Relaxed structures: MoPt2

Biaxial strain was applied to MoPt2 in the (010) plane. Positive strain is tensile. The atoms and the rest of the lattice relaxed, so that the only stress is the imposed one.

MoPt2 (Immm), relaxed in r2SCAN (our DFT code):
{"group": "Immm", "cell": {"a": 2.757, "b": 3.957, "c": 8.307}, "sites": [["Mo", "2a", 0, 0, 0], ["Pt", "4i", 0, 0, 0.3367]]}

MoPt2 (Immm), relaxed in MS-PBEl (VASP):
{"group": "Immm", "cell": {"a": 2.74, "b": 3.94, "c": 8.253}, "sites": [["Mo", "2a", 0, 0, 0], ["Pt", "4i", 0, 0, 0.3365]]}

MoPt2 (Immm), relaxed in HSE06 (our DFT code):
{"group": "Immm", "cell": {"a": 2.745, "b": 3.942, "c": 8.259}, "sites": [["Mo", "2a", 0, 0, 0], ["Pt", "4i", 0, 0, 0.3368]]}

MoPt2 (Immm), -2% biaxial strain in the (010) plane, relaxed in r2SCAN (our DFT code):
{"group": "Immm", "cell": {"a": 2.702, "b": 4.036, "c": 8.141}, "sites": [["Mo", "2a", 0, 0, 0], ["Pt", "4i", 0, 0, 0.3357]]}

MoPt2 (Immm), -2% biaxial strain in the (010) plane, relaxed in PBEsol (our DFT code):
{"group": "Immm", "cell": {"a": 2.689, "b": 4.011, "c": 8.097}, "sites": [["Mo", "2a", 0, 0, 0], ["Pt", "4i", 0, 0, 0.3357]]}

MoPt2 (Immm), -2% biaxial strain in the (010) plane, relaxed in MS-PBEl (VASP):
{"group": "Immm", "cell": {"a": 2.686, "b": 4.016, "c": 8.088}, "sites": [["Mo", "2a", 0, 0, 0], ["Pt", "4i", 0, 0, 0.3356]]}

MoPt2 (Immm), -2% biaxial strain in the (010) plane, relaxed in HSE06 (our DFT code):
{"group": "Immm", "cell": {"a": 2.69, "b": 4.019, "c": 8.094}, "sites": [["Mo", "2a", 0, 0, 0], ["Pt", "4i", 0, 0, 0.3359]]}

MoPt2 (Immm), -1% biaxial strain in the (010) plane, relaxed in r2SCAN (our DFT code):
{"group": "Immm", "cell": {"a": 2.729, "b": 3.997, "c": 8.224}, "sites": [["Mo", "2a", 0, 0, 0], ["Pt", "4i", 0, 0, 0.3362]]}

MoPt2 (Immm), -1% biaxial strain in the (010) plane, relaxed in PBEsol (our DFT code):
{"group": "Immm", "cell": {"a": 2.716, "b": 3.973, "c": 8.179}, "sites": [["Mo", "2a", 0, 0, 0], ["Pt", "4i", 0, 0, 0.3362]]}

MoPt2 (Immm), -1% biaxial strain in the (010) plane, relaxed in MS-PBEl (VASP):
{"group": "Immm", "cell": {"a": 2.713, "b": 3.978, "c": 8.17}, "sites": [["Mo", "2a", 0, 0, 0], ["Pt", "4i", 0, 0, 0.3361]]}

MoPt2 (Immm), -1% biaxial strain in the (010) plane, relaxed in HSE06 (our DFT code):
{"group": "Immm", "cell": {"a": 2.717, "b": 3.982, "c": 8.177}, "sites": [["Mo", "2a", 0, 0, 0], ["Pt", "4i", 0, 0, 0.3363]]}

MoPt2 (Immm), +1% biaxial strain in the (010) plane, relaxed in r2SCAN (our DFT code):
{"group": "Immm", "cell": {"a": 2.784, "b": 3.917, "c": 8.39}, "sites": [["Mo", "2a", 0, 0, 0], ["Pt", "4i", 0, 0, 0.3372]]}

MoPt2 (Immm), +1% biaxial strain in the (010) plane, relaxed in PBEsol (our DFT code):
{"group": "Immm", "cell": {"a": 2.771, "b": 3.896, "c": 8.344}, "sites": [["Mo", "2a", 0, 0, 0], ["Pt", "4i", 0, 0, 0.337]]}

MoPt2 (Immm), +1% biaxial strain in the (010) plane, relaxed in MS-PBEl (VASP):
{"group": "Immm", "cell": {"a": 2.768, "b": 3.903, "c": 8.335}, "sites": [["Mo", "2a", 0, 0, 0], ["Pt", "4i", 0, 0, 0.3369]]}

MoPt2 (Immm), +1% biaxial strain in the (010) plane, relaxed in HSE06 (our DFT code):
{"group": "Immm", "cell": {"a": 2.772, "b": 3.902, "c": 8.342}, "sites": [["Mo", "2a", 0, 0, 0], ["Pt", "4i", 0, 0, 0.3374]]}

MoPt2 (Immm), +2% biaxial strain in the (010) plane, relaxed in r2SCAN (our DFT code):
{"group": "Immm", "cell": {"a": 2.812, "b": 3.877, "c": 8.473}, "sites": [["Mo", "2a", 0, 0, 0], ["Pt", "4i", 0, 0, 0.3377]]}

MoPt2 (Immm), +2% biaxial strain in the (010) plane, relaxed in PBEsol (our DFT code):
{"group": "Immm", "cell": {"a": 2.798, "b": 3.856, "c": 8.427}, "sites": [["Mo", "2a", 0, 0, 0], ["Pt", "4i", 0, 0, 0.3375]]}

MoPt2 (Immm), +2% biaxial strain in the (010) plane, relaxed in MS-PBEl (VASP):
{"group": "Immm", "cell": {"a": 2.795, "b": 3.864, "c": 8.418}, "sites": [["Mo", "2a", 0, 0, 0], ["Pt", "4i", 0, 0, 0.3373]]}

MoPt2 (Immm), +2% biaxial strain in the (010) plane, relaxed in HSE06 (our DFT code):
{"group": "Immm", "cell": {"a": 2.8, "b": 3.862, "c": 8.425}, "sites": [["Mo", "2a", 0, 0, 0], ["Pt", "4i", 0, 0, 0.3379]]}

MoPt2 (Immm), +2% biaxial strain in the (010) plane, other dimensions held, relaxed in r2SCAN (our DFT code):
{"group": "Immm", "cell": {"a": 2.812, "b": 3.957, "c": 8.473}, "sites": [["Mo", "2a", 0, 0, 0], ["Pt", "4i", 0, 0, 0.3376]]}

MoPt2 (Immm), +2% biaxial strain in the (010) plane, other dimensions held, relaxed in PBEsol (our DFT code):
{"group": "Immm", "cell": {"a": 2.798, "b": 3.934, "c": 8.427}, "sites": [["Mo", "2a", 0, 0, 0], ["Pt", "4i", 0, 0, 0.3374]]}

MoPt2 (Immm), +2% biaxial strain in the (010) plane, other dimensions held, relaxed in MS-PBEl (VASP):
{"group": "Immm", "cell": {"a": 2.795, "b": 3.941, "c": 8.418}, "sites": [["Mo", "2a", 0, 0, 0], ["Pt", "4i", 0, 0, 0.3372]]}

MoPt2 (Immm), +2% biaxial strain in the (010) plane, other dimensions held, relaxed in HSE06 (our DFT code):
{"group": "Immm", "cell": {"a": 2.8, "b": 3.942, "c": 8.425}, "sites": [["Mo", "2a", 0, 0, 0], ["Pt", "4i", 0, 0, 0.3377]]}
